Relaxed structures: Rh5PtAl6

In Rh5PtAl6, one Al atom in 18 (next to 6 Al, 2 Pt and 6 Rh) was replaced by Ge, Cd or Pb. All runs used one cell of 36 atoms, in which the atoms and the lattice relaxed.

Rh5PtAl6 (C2/m), relaxed in BEEF-vdW (VASP):
{"group": "C2/m", "cell": {"a": 4.182, "b": 12.536, "c": 6.341, "beta": 90.03}, "sites": [["Al", "4i", 0.0001, 0.5, 0.2433], ["Al", "8j", 0.0001, 0.1685, 0.2466], ["Pt", "2c", 0, 0, 0.5], ["Rh", "2a", 0, 0, 0], ["Rh", "4g", 0, 0.3341, 0], ["Rh", "4h", 0, 0.3343, 0.5]]}

Rh5PtAl6 (C2/m), relaxed in r2SCAN+SOC (our DFT code):
{"group": "C2/m", "cell": {"a": 4.142, "b": 12.418, "c": 6.259, "beta": 90.04}, "sites": [["Al", "4i", 0, 0.5, 0.2434], ["Al", "8j", 0, 0.1684, 0.2467], ["Pt", "2c", 0, 0, 0.5], ["Rh", "2a", 0, 0, 0], ["Rh", "4g", 0, 0.334, 0], ["Rh", "4h", 0, 0.3342, 0.5]]}

Rh5PtAl6 (C2/m), relaxed in HSE06 (our DFT code):
{"group": "C2/m", "cell": {"a": 4.123, "b": 12.357, "c": 6.274, "beta": 90.06}, "sites": [["Al", "4i", 0, 0.5, 0.2426], ["Al", "8j", 0.0001, 0.1686, 0.2465], ["Pt", "2c", 0, 0, 0.5], ["Rh", "2a", 0, 0, 0], ["Rh", "4g", 0, 0.3339, 0], ["Rh", "4h", 0, 0.3343, 0.5]]}

Ge substituting for Al (next to 6 Al, 2 Pt and 6 Rh) in Rh5PtAl6 (C2/m), 1 in 18, relaxed in r2SCAN (our DFT code):
36
Lattice="-4.1289 0 6.3431 6.1888 -6.1777 -0.003 6.1888 6.1777 -0.003" pbc="T T T"
Rh 6.19 -2.055 -0.001
Rh 2.062 -2.034 0.004
Rh 4.114 0 0.015
Rh 8.253 0 0.003
Rh 2.062 2.034 0.004
Rh 6.19 2.055 -0.001
Ge 2.061 0 1.521
Al 6.19 0 1.542
Al 10.313 0 1.533
Al 6.168 -4.082 1.563
Al 4.146 -2.096 1.565
Al 8.251 -2.084 1.559
Al 4.146 2.096 1.565
Al 8.251 2.084 1.559
Al 6.168 4.082 1.563
Rh 4.119 -4.122 3.166
Rh 6.192 -2.053 3.172
Rh 2.062 -2.016 3.151
Pt -0.012 0 3.178
Pt 4.139 0 3.188
Pt 8.246 0 3.162
Rh 2.062 2.016 3.151
Rh 6.192 2.053 3.172
Rh 4.119 4.122 3.166
Al 2.06 -4.09 4.77
Al -0.001 -2.081 4.778
Al 4.122 -2.084 4.781
Al -2.065 0 4.756
Al 2.059 0 4.833
Al 6.187 0 4.797
Al -0.001 2.081 4.778
Al 4.122 2.084 4.781
Al 2.06 4.09 4.77
Rh 6.185 -2.052 6.334
Rh -4.118 0 6.341
Rh 6.185 2.052 6.334

Ge substituting for Al (next to 6 Al, 2 Pt and 6 Rh) in Rh5PtAl6 (C2/m), 1 in 18, relaxed in PBEsol (our DFT code):
36
Lattice="-4.1146 0 6.35 6.1671 -6.1556 -0.0032 6.1671 6.1556 -0.0032" pbc="T T T"
Rh 2.055 -2.027 0.006
Rh 6.169 -2.047 -0.002
Rh 0.01 0 0.001
Rh 4.1 0 0.017
Rh 8.224 0 0.001
Rh 2.055 2.027 0.006
Rh 6.169 2.047 -0.002
Ge 2.054 0 1.523
Al 6.17 0 1.544
Al 10.275 0 1.534
Al 6.146 -4.067 1.564
Al 4.132 -2.089 1.567
Al 8.222 -2.076 1.561
Al 4.132 2.089 1.567
Al 8.222 2.076 1.561
Al 6.146 4.067 1.564
Rh 4.104 -4.109 3.17
Rh 2.054 -2.007 3.151
Rh 6.171 -2.045 3.177
Pt -0.012 0 3.18
Pt 4.124 0 3.189
Pt 8.218 0 3.167
Rh 2.054 2.007 3.151
Rh 6.171 2.045 3.177
Rh 4.104 4.109 3.17
Al 2.053 -4.074 4.775
Al -0.001 -2.073 4.783
Al 4.107 -2.077 4.785
Al -2.058 0 4.765
Al 2.051 0 4.833
Al 6.166 0 4.802
Al -0.001 2.073 4.783
Al 4.107 2.077 4.785
Al 2.053 4.074 4.775
Rh 6.163 -2.044 6.34
Rh 6.163 2.044 6.34

Ge substituting for Al (next to 6 Al, 2 Pt and 6 Rh) in Rh5PtAl6 (C2/m), 1 in 18, relaxed in BEEF-vdW (VASP):
36
Lattice="-4.1722 0 6.4184 6.2534 -6.2386 -0.0032 6.2534 6.2386 -0.0032" pbc="T T T"
Rh 2.084 -2.056 -0.001
Rh 6.255 -2.075 0.001
Rh 4.16 0 0.008
Rh 8.339 0 0.009
Rh 2.084 2.056 -0.001
Rh 6.255 2.075 0.001
Ge 2.08 0 1.537
Al 6.232 -4.124 1.581
Al 4.189 -2.115 1.583
Al 8.338 -2.108 1.578
Al 6.253 0 1.561
Al 10.423 0 1.552
Al 4.189 2.115 1.583
Al 8.338 2.108 1.578
Al 6.232 4.124 1.581
Rh 4.161 -4.162 3.202
Rh 6.258 -2.074 3.208
Rh 2.083 -2.035 3.191
Pt -0.018 0 3.225
Pt 4.188 0 3.232
Pt 8.332 0 3.196
Rh 2.083 2.035 3.191
Rh 6.258 2.074 3.208
Rh 4.161 4.162 3.202
Al 2.081 -4.128 4.825
Al -0.001 -2.104 4.835
Al 4.166 -2.105 4.838
Al -2.089 0 4.813
Al -0.001 2.104 4.835
Al 4.166 2.105 4.838
Al 2.081 4.128 4.825
Al 2.083 0 4.89
Al 6.251 0 4.854
Rh 6.25 -2.071 6.41
Rh -4.165 0 6.41
Rh 6.25 2.071 6.41

Ge substituting for Al (next to 6 Al, 2 Pt and 6 Rh) in Rh5PtAl6 (C2/m), 1 in 18, relaxed in r2SCAN+SOC (our DFT code):
36
Lattice="-4.1273 0 6.3458 6.1863 -6.1751 -0.003 6.1863 6.1751 -0.003" pbc="T T T"
Rh 6.188 -2.054 -0.001
Rh 2.061 -2.033 0.005
Rh 4.113 0 0.014
Rh 8.25 0 0.003
Rh 2.061 2.033 0.005
Rh 6.188 2.054 -0.001
Ge 2.06 0 1.522
Al 6.187 0 1.543
Al 10.309 0 1.534
Al 6.165 -4.081 1.564
Al 4.145 -2.094 1.566
Al 8.248 -2.082 1.56
Al 4.145 2.094 1.566
Al 8.248 2.082 1.56
Al 6.165 4.081 1.564
Rh 4.118 -4.121 3.168
Rh 6.189 -2.051 3.174
Rh 2.061 -2.015 3.153
Pt -0.01 0 3.179
Pt 4.135 0 3.189
Pt 8.243 0 3.163
Rh 2.061 2.015 3.153
Rh 6.189 2.051 3.174
Rh 4.118 4.121 3.168
Al 2.059 -4.089 4.771
Al -0.001 -2.079 4.78
Al 4.121 -2.083 4.783
Al -2.064 0 4.757
Al 2.058 0 4.835
Al 6.184 0 4.799
Al -0.001 2.079 4.78
Al 4.121 2.083 4.783
Al 2.059 4.089 4.771
Rh 6.183 -2.051 6.337
Rh -4.117 0 6.344
Rh 6.183 2.051 6.337

Ge substituting for Al (next to 6 Al, 2 Pt and 6 Rh) in Rh5PtAl6 (C2/m), 1 in 18, relaxed in HSE06 (our DFT code):
36
Lattice="-4.1099 0 6.3588 6.1583 -6.1457 -0.0043 6.1583 6.1457 -0.0043" pbc="T T T"
Rh 2.052 -2.023 0.002
Rh 6.159 -2.045 -0.001
Rh 4.094 0 0.01
Rh 8.212 0 0.002
Rh 2.052 2.023 0.002
Rh 6.159 2.045 -0.001
Ge 2.051 0 1.523
Al 6.159 0 1.541
Al 10.262 0 1.531
Al 6.139 -4.06 1.565
Al 4.124 -2.086 1.568
Al 8.21 -2.075 1.561
Al 4.124 2.086 1.568
Al 8.21 2.075 1.561
Al 6.139 4.06 1.565
Rh 4.099 -4.103 3.172
Rh 2.051 -2.006 3.161
Rh 6.159 -2.04 3.178
Pt -0.009 0 3.185
Pt 4.114 0 3.193
Pt 8.205 0 3.167
Rh 2.051 2.006 3.161
Rh 6.159 2.04 3.178
Rh 4.099 4.103 3.172
Al 2.049 -4.067 4.78
Al -0.002 -2.074 4.789
Al 4.101 -2.076 4.793
Al -2.056 0 4.77
Al 2.048 0 4.847
Al 6.155 0 4.812
Al -0.002 2.074 4.789
Al 4.101 2.076 4.793
Al 2.049 4.067 4.78
Rh 6.154 -2.042 6.35
Rh 6.154 2.042 6.35
Rh -4.099 0 6.356

Cd substituting for Al (next to 6 Al, 2 Pt and 6 Rh) in Rh5PtAl6 (C2/m), 1 in 18, relaxed in r2SCAN (our DFT code):
36
Lattice="-4.1743 0 6.24 6.2614 -6.2591 0.0001 6.2614 6.2591 0.0001" pbc="T T T"
Rh 6.261 -2.078 0.022
Rh 10.437 -2.078 0.005
Rh 8.346 0 0.035
Rh 6.261 2.078 0.022
Rh 10.437 2.078 0.005
Al 6.267 -4.158 1.537
Al 4.169 -2.099 1.536
Al 8.348 -2.125 1.539
Cd 2.089 0 1.543
Al 6.241 0 1.521
Al 10.454 0 1.514
Al 4.169 2.099 1.536
Al 8.348 2.125 1.539
Al 6.267 4.158 1.537
Rh 4.174 -4.18 3.094
Rh 6.26 -2.077 3.115
Pt 8.35 0 3.09
Rh 6.26 2.077 3.115
Rh 4.174 4.18 3.094
Rh 2.088 -2.131 3.194
Pt -0.07 0 3.179
Pt 4.237 0 3.207
Rh 2.088 2.131 3.194
Al 2.081 -4.153 4.695
Al 0.002 -2.122 4.699
Al 4.178 -2.104 4.707
Al -2.101 0 4.714
Al 2.098 0 4.727
Al 6.264 0 4.727
Al 0.002 2.122 4.699
Al 4.178 2.104 4.707
Al 2.081 4.153 4.695
Rh 4.174 -4.13 6.164
Rh 0.054 0 6.176
Rh 8.302 0 6.156
Rh 4.174 4.13 6.164

Cd substituting for Al (next to 6 Al, 2 Pt and 6 Rh) in Rh5PtAl6 (C2/m), 1 in 18, relaxed in PBEsol (our DFT code):
36
Lattice="-4.1559 0 6.2508 6.2341 -6.2328 0.0003 6.2341 6.2328 0.0003" pbc="T T T"
Rh 6.234 -2.07 0.022
Rh 10.392 -2.069 0.008
Rh 8.31 0 0.036
Rh 6.234 2.07 0.022
Rh 10.392 2.069 0.008
Al 6.245 -4.145 1.541
Al 4.146 -2.086 1.538
Al 8.312 -2.117 1.543
Cd 2.08 0 1.545
Al 6.213 0 1.521
Al 10.409 0 1.52
Al 4.146 2.086 1.538
Al 8.312 2.117 1.543
Al 6.245 4.145 1.541
Rh 4.156 -4.163 3.101
Rh 6.232 -2.067 3.117
Pt 8.313 0 3.097
Rh 6.232 2.067 3.117
Rh 4.156 4.163 3.101
Rh 2.079 -2.119 3.201
Pt -0.064 0 3.188
Pt 4.215 0 3.21
Rh 2.079 2.119 3.201
Al 2.071 -4.136 4.703
Al 0.002 -2.116 4.707
Al 4.161 -2.095 4.716
Al -2.093 0 4.725
Al 2.091 0 4.733
Al 6.236 0 4.735
Al 0.002 2.116 4.707
Al 4.161 2.095 4.716
Al 2.071 4.136 4.703
Rh 4.156 -4.115 6.174
Rh 0.051 0 6.181
Rh 8.267 0 6.168
Rh 4.156 4.115 6.174

Cd substituting for Al (next to 6 Al, 2 Pt and 6 Rh) in Rh5PtAl6 (C2/m), 1 in 18, relaxed in BEEF-vdW (VASP):
36
Lattice="-4.2146 0 6.3224 6.3235 -6.3234 0.0012 6.3235 6.3234 0.0012" pbc="T T T"
Rh 6.324 -2.099 0.025
Rh 10.54 -2.099 0.008
Rh 8.429 0 0.04
Rh 6.324 2.099 0.025
Rh 10.54 2.099 0.008
Al 6.303 0 1.541
Al 10.558 0 1.538
Al 6.33 -4.2 1.559
Al 4.21 -2.121 1.556
Al 8.432 -2.149 1.562
Cd 2.11 0 1.565
Al 4.21 2.121 1.556
Al 8.432 2.149 1.562
Al 6.33 4.2 1.559
Rh 4.216 -4.223 3.134
Pt 8.434 0 3.132
Rh 4.216 4.223 3.134
Rh 2.109 -2.158 3.245
Rh 6.323 -2.098 3.155
Pt -0.077 0 3.229
Rh 6.323 2.098 3.155
Rh 2.109 2.158 3.245
Pt 4.286 0 3.254
Al 2.101 -4.197 4.76
Al 0.003 -2.147 4.762
Al 4.221 -2.123 4.769
Al -2.125 0 4.78
Al 2.124 0 4.787
Al 6.326 0 4.791
Al 0.003 2.147 4.762
Al 4.221 2.123 4.769
Al 2.101 4.197 4.76
Rh 4.217 -4.167 6.24
Rh 8.38 0 6.236
Rh 4.217 4.167 6.24
Rh 0.061 0 6.25

Cd substituting for Al (next to 6 Al, 2 Pt and 6 Rh) in Rh5PtAl6 (C2/m), 1 in 18, relaxed in r2SCAN+SOC (our DFT code):
36
Lattice="-4.1723 0 6.2428 6.2584 -6.2559 0.0001 6.2584 6.2559 0.0001" pbc="T T T"
Rh 6.258 -2.077 0.022
Rh 10.432 -2.078 0.005
Rh 8.342 0 0.036
Rh 6.258 2.077 0.022
Rh 10.432 2.078 0.005
Al 6.264 -4.158 1.538
Al 4.167 -2.096 1.538
Al 8.344 -2.123 1.54
Cd 2.088 0 1.543
Al 6.237 0 1.522
Al 10.45 0 1.515
Al 4.167 2.096 1.538
Al 8.344 2.123 1.54
Al 6.264 4.158 1.538
Rh 4.172 -4.179 3.095
Rh 6.257 -2.076 3.117
Pt 8.346 0 3.091
Rh 6.257 2.076 3.117
Rh 4.172 4.179 3.095
Rh 2.087 -2.129 3.195
Pt -0.069 0 3.181
Pt 4.234 0 3.21
Rh 2.087 2.129 3.195
Al 2.08 -4.151 4.696
Al 0.002 -2.12 4.701
Al 4.176 -2.102 4.709
Al -2.1 0 4.715
Al 2.097 0 4.728
Al 6.261 0 4.728
Al 0.002 2.12 4.701
Al 4.176 2.102 4.709
Al 2.08 4.151 4.696
Rh 4.172 -4.127 6.166
Rh 0.054 0 6.178
Rh 8.298 0 6.157
Rh 4.172 4.127 6.166

Cd substituting for Al (next to 6 Al, 2 Pt and 6 Rh) in Rh5PtAl6 (C2/m), 1 in 18, relaxed in HSE06 (our DFT code):
36
Lattice="-4.1569 0 6.2441 6.2362 -6.2333 0.0006 6.2362 6.2333 0.0006" pbc="T T T"
Rh 6.236 -2.07 0.036
Rh 10.395 -2.071 0.001
Rh 8.312 0 0.048
Rh 6.236 2.07 0.036
Rh 10.395 2.071 0.001
Al 6.247 -4.144 1.534
Al 4.148 -2.087 1.537
Al 8.315 -2.126 1.541
Cd 2.081 0 1.542
Al 6.209 0 1.524
Al 10.418 0 1.506
Al 4.148 2.087 1.537
Al 8.315 2.126 1.541
Al 6.247 4.144 1.534
Rh 4.158 -4.165 3.083
Rh 6.234 -2.067 3.123
Pt 8.318 0 3.086
Rh 6.234 2.067 3.123
Rh 4.158 4.165 3.083
Rh 2.078 -2.12 3.21
Pt -0.07 0 3.179
Pt 4.216 0 3.225
Rh 2.078 2.12 3.21
Al 2.076 -4.132 4.698
Al 0.003 -2.112 4.704
Al 4.158 -2.098 4.714
Al -2.089 0 4.719
Al 2.089 0 4.74
Al 6.237 0 4.735
Al 0.003 2.112 4.704
Al 4.158 2.098 4.714
Al 2.076 4.132 4.698
Rh 8.269 0 6.142
Rh 4.159 -4.112 6.155
Rh 0.058 0 6.177
Rh 4.159 4.112 6.155

Pb substituting for Al (next to 6 Al, 2 Pt and 6 Rh) in Rh5PtAl6 (C2/m), 1 in 18, relaxed in r2SCAN (our DFT code):
36
Lattice="-4.1442 0 6.4302 6.2112 -6.1987 -0.0034 6.2112 6.1987 -0.0034" pbc="T T T"
Rh 4.142 -4.145 0.016
Rh 6.214 -2.067 0.015
Rh 6.214 2.067 0.015
Rh 4.142 4.145 0.016
Rh 8.287 0 0.073
Al 6.169 0 1.549
Al 6.183 -4.091 1.589
Al 4.168 -2.108 1.574
Al 8.281 -2.126 1.582
Pb 2.069 0 1.57
Al 10.392 0 1.567
Al 4.168 2.108 1.574
Al 8.281 2.126 1.582
Al 6.183 4.091 1.589
Pt 8.269 0 3.147
Rh 4.135 -4.131 3.191
Rh 6.21 -2.055 3.188
Rh 6.21 2.055 3.188
Rh 4.135 4.131 3.191
Rh 2.075 -2.082 3.322
Pt -0.058 0 3.334
Pt 4.207 0 3.336
Rh 2.075 2.082 3.322
Al 2.047 -4.116 4.821
Al 0.001 -2.126 4.841
Al -2.115 0 4.787
Al 0.001 2.126 4.841
Al 2.047 4.116 4.821
Al 4.155 -2.075 4.861
Al 2.107 0 4.93
Al 6.207 0 4.871
Al 4.155 2.075 4.861
Rh 4.133 -4.108 6.311
Rh 0.03 0 6.317
Rh 8.239 0 6.301
Rh 4.133 4.108 6.311

Pb substituting for Al (next to 6 Al, 2 Pt and 6 Rh) in Rh5PtAl6 (C2/m), 1 in 18, relaxed in PBEsol (our DFT code):
36
Lattice="-4.1298 0 6.4329 6.1899 -6.1774 -0.0031 6.1899 6.1774 -0.0031" pbc="T T T"
Rh 4.127 -4.131 0.019
Rh 6.193 -2.061 0.012
Rh 6.193 2.061 0.012
Rh 4.127 4.131 0.019
Rh 8.26 0 0.072
Al 6.149 0 1.547
Al 6.164 -4.078 1.591
Al 4.151 -2.099 1.574
Al 8.253 -2.118 1.583
Pb 2.063 0 1.571
Al 10.354 0 1.572
Al 4.151 2.099 1.574
Al 8.253 2.118 1.583
Al 6.164 4.078 1.591
Rh 4.121 -4.118 3.196
Rh 6.189 -2.046 3.187
Pt 8.24 0 3.15
Rh 6.189 2.046 3.187
Rh 4.121 4.118 3.196
Rh 2.068 -2.074 3.322
Pt -0.055 0 3.337
Pt 4.193 0 3.332
Rh 2.068 2.074 3.322
Al 2.039 -4.103 4.824
Al 0.001 -2.121 4.843
Al -2.109 0 4.795
Al 0.001 2.121 4.843
Al 2.039 4.103 4.824
Al 4.142 -2.067 4.862
Al 2.102 0 4.927
Al 6.186 0 4.872
Al 4.142 2.067 4.862
Rh 4.119 -4.094 6.316
Rh 0.03 0 6.316
Rh 8.21 0 6.31
Rh 4.119 4.094 6.316

Pb substituting for Al (next to 6 Al, 2 Pt and 6 Rh) in Rh5PtAl6 (C2/m), 1 in 18, relaxed in BEEF-vdW (VASP):
36
Lattice="-4.1891 0 6.5002 6.2801 -6.2671 -0.0023 6.2801 6.2671 -0.0023" pbc="T T T"
Rh 4.186 -4.191 0.018
Rh 6.284 -2.089 0.019
Rh 6.284 2.089 0.019
Rh 4.186 4.191 0.018
Rh 8.379 0 0.079
Al 6.252 -4.135 1.607
Al 8.373 -2.153 1.601
Al 4.214 -2.132 1.591
Pb 2.094 0 1.589
Al 6.236 0 1.567
Al 10.507 0 1.586
Al 4.214 2.132 1.591
Al 8.373 2.153 1.601
Al 6.252 4.135 1.607
Rh 4.181 -4.178 3.223
Rh 6.28 -2.077 3.223
Pt 8.361 0 3.182
Rh 6.28 2.077 3.223
Rh 4.181 4.178 3.223
Rh 2.098 -2.11 3.365
Pt -0.066 0 3.372
Pt 4.261 0 3.38
Rh 2.098 2.11 3.365
Al -2.14 0 4.842
Al 2.07 -4.162 4.877
Al 0.002 -2.151 4.894
Al 4.202 -2.097 4.914
Al 6.277 0 4.926
Al 4.202 2.097 4.914
Al 0.002 2.151 4.894
Al 2.07 4.162 4.877
Al 2.135 0 4.981
Rh 4.18 -4.149 6.375
Rh 0.038 0 6.383
Rh 8.326 0 6.369
Rh 4.18 4.149 6.375

Pb substituting for Al (next to 6 Al, 2 Pt and 6 Rh) in Rh5PtAl6 (C2/m), 1 in 18, relaxed in r2SCAN+SOC (our DFT code):
36
Lattice="-4.1418 0 6.4318 6.2079 -6.1958 -0.0031 6.2079 6.1958 -0.0031" pbc="T T T"
Rh 4.14 -4.143 0.017
Rh 6.21 -2.067 0.015
Rh 6.21 2.067 0.015
Rh 4.14 4.143 0.017
Rh 8.283 0 0.074
Al 6.18 -4.091 1.591
Al 4.165 -2.105 1.575
Al 8.277 -2.124 1.583
Pb 2.069 0 1.57
Al 6.164 0 1.55
Al 10.388 0 1.569
Al 4.165 2.105 1.575
Al 8.277 2.124 1.583
Al 6.18 4.091 1.591
Pt 8.264 0 3.146
Rh 4.133 -4.13 3.193
Rh 6.206 -2.053 3.189
Rh 6.206 2.053 3.189
Rh 4.133 4.13 3.193
Rh 2.074 -2.08 3.321
Pt -0.054 0 3.336
Pt 4.203 0 3.34
Rh 2.074 2.08 3.321
Al 2.046 -4.115 4.821
Al 0.001 -2.125 4.842
Al -2.114 0 4.785
Al 0.001 2.125 4.842
Al 2.046 4.115 4.821
Al 4.153 -2.074 4.863
Al 2.106 0 4.933
Al 6.204 0 4.871
Al 4.153 2.074 4.863
Rh 4.131 -4.107 6.314
Rh 0.028 0 6.316
Rh 8.236 0 6.301
Rh 4.131 4.107 6.314

Pb substituting for Al (next to 6 Al, 2 Pt and 6 Rh) in Rh5PtAl6 (C2/m), 1 in 18, relaxed in HSE06 (our DFT code):
36
Lattice="-4.1277 0 6.4354 6.1845 -6.1707 -0.0045 6.1845 6.1707 -0.0045" pbc="T T T"
Rh 4.124 -4.125 0.021
Rh 6.187 -2.06 0.016
Rh 6.187 2.06 0.016
Rh 4.124 4.125 0.021
Rh 8.251 0 0.08
Al 6.139 0 1.548
Al 6.158 -4.073 1.588
Al 4.147 -2.099 1.574
Al 8.246 -2.123 1.582
Pb 2.059 0 1.569
Al 10.352 0 1.56
Al 4.147 2.099 1.574
Al 8.246 2.123 1.582
Al 6.158 4.073 1.588
Pt 8.233 0 3.141
Rh 4.118 -4.115 3.192
Rh 6.182 -2.044 3.182
Rh 6.182 2.044 3.182
Rh 4.118 4.115 3.192
Rh 2.066 -2.069 3.336
Pt -0.052 0 3.338
Pt 4.182 0 3.342
Rh 2.066 2.069 3.336
Al 2.035 -4.095 4.822
Al 0 -2.12 4.845
Al -2.105 0 4.789
Al 0 2.12 4.845
Al 2.035 4.095 4.822
Al 4.138 -2.068 4.866
Al 2.097 0 4.944
Al 6.177 0 4.876
Al 4.138 2.068 4.866
Rh 4.114 -4.092 6.305
Rh 0.026 0 6.315
Rh 8.206 0 6.29
Rh 4.114 4.092 6.305
